Relaxed structures: GeSi3

Biaxial strain was applied to GeSi3 in the (0001) plane. Positive strain is tensile. The atoms and the rest of the lattice relaxed, so that the only stress is the imposed one.

GeSi3 (P3m1), -1% biaxial strain in the (0001) plane, relaxed in r2SCAN (VASP):
{"group": "P3m1", "cell": {"a": 3.827, "c": 6.411}, "sites": [["Ge", "1a", 0, 0, 0.9357], ["Si", "1a", 0, 0, 0.56], ["Si", "1c", "2/3", "1/3", 0.0678], ["Si", "1c", "2/3", "1/3", 0.4365]]}

GeSi3 (P3m1), -1% biaxial strain in the (0001) plane, relaxed in PBEsol (Quantum ESPRESSO):
{"group": "P3m1", "cell": {"a": 3.822, "c": 6.401}, "sites": [["Ge", "1a", 0, 0, 0.9357], ["Si", "1a", 0, 0, 0.5599], ["Si", "1c", "2/3", "1/3", 0.0679], ["Si", "1c", "2/3", "1/3", 0.4365]]}

GeSi3 (P3m1), -1% biaxial strain in the (0001) plane, relaxed in PBE (GPAW):
{"group": "P3m1", "cell": {"a": 3.864, "c": 6.467}, "sites": [["Ge", "1a", 0, 0, 0.9358], ["Si", "1a", 0, 0, 0.5589], ["Si", "1c", "2/3", "1/3", 0.0687], ["Si", "1c", "2/3", "1/3", 0.4366]]}

GeSi3 (P3m1), -2% biaxial strain in the (0001) plane, relaxed in r2SCAN (VASP):
{"group": "P3m1", "cell": {"a": 3.788, "c": 6.432}, "sites": [["Ge", "1a", 0, 0, 0.9348], ["Si", "1a", 0, 0, 0.5609], ["Si", "1c", "2/3", "1/3", 0.0687], ["Si", "1c", "2/3", "1/3", 0.4356]]}

GeSi3 (P3m1), -2% biaxial strain in the (0001) plane, relaxed in PBEsol (Quantum ESPRESSO):
{"group": "P3m1", "cell": {"a": 3.784, "c": 6.425}, "sites": [["Ge", "1a", 0, 0, 0.9346], ["Si", "1a", 0, 0, 0.561], ["Si", "1c", "2/3", "1/3", 0.0689], ["Si", "1c", "2/3", "1/3", 0.4356]]}

GeSi3 (P3m1), -2% biaxial strain in the (0001) plane, relaxed in PBE (GPAW):
{"group": "P3m1", "cell": {"a": 3.825, "c": 6.489}, "sites": [["Ge", "1a", 0, 0, 0.9348], ["Si", "1a", 0, 0, 0.5598], ["Si", "1c", "2/3", "1/3", 0.0696], ["Si", "1c", "2/3", "1/3", 0.4357]]}

GeSi3 (P3m1), -3% biaxial strain in the (0001) plane, relaxed in r2SCAN (VASP):
{"group": "P3m1", "cell": {"a": 3.75, "c": 6.454}, "sites": [["Ge", "1a", 0, 0, 0.9338], ["Si", "1a", 0, 0, 0.562], ["Si", "1c", "2/3", "1/3", 0.0696], ["Si", "1c", "2/3", "1/3", 0.4347]]}

GeSi3 (P3m1), -3% biaxial strain in the (0001) plane, relaxed in PBEsol (Quantum ESPRESSO):
{"group": "P3m1", "cell": {"a": 3.745, "c": 6.45}, "sites": [["Ge", "1a", 0, 0, 0.9335], ["Si", "1a", 0, 0, 0.5621], ["Si", "1c", "2/3", "1/3", 0.0699], ["Si", "1c", "2/3", "1/3", 0.4345]]}

GeSi3 (P3m1), -3% biaxial strain in the (0001) plane, other dimensions held, relaxed in r2SCAN (VASP):
{"group": "P3m1", "cell": {"a": 3.75, "c": 6.392}, "sites": [["Ge", "1a", 0, 0, 0.9342], ["Si", "1a", 0, 0, 0.5614], ["Si", "1c", "2/3", "1/3", 0.0691], ["Si", "1c", "2/3", "1/3", 0.4353]]}

GeSi3 (P3m1), -3% biaxial strain in the (0001) plane, other dimensions held, relaxed in PBEsol (Quantum ESPRESSO):
{"group": "P3m1", "cell": {"a": 3.745, "c": 6.379}, "sites": [["Ge", "1a", 0, 0, 0.9341], ["Si", "1a", 0, 0, 0.5614], ["Si", "1c", "2/3", "1/3", 0.0693], ["Si", "1c", "2/3", "1/3", 0.4352]]}

GeSi3 (P3m1), -3% biaxial strain in the (0001) plane, other dimensions held, relaxed in PBE (GPAW):
{"group": "P3m1", "cell": {"a": 3.786, "c": 6.446}, "sites": [["Ge", "1a", 0, 0, 0.9342], ["Si", "1a", 0, 0, 0.5603], ["Si", "1c", "2/3", "1/3", 0.0701], ["Si", "1c", "2/3", "1/3", 0.4355]]}
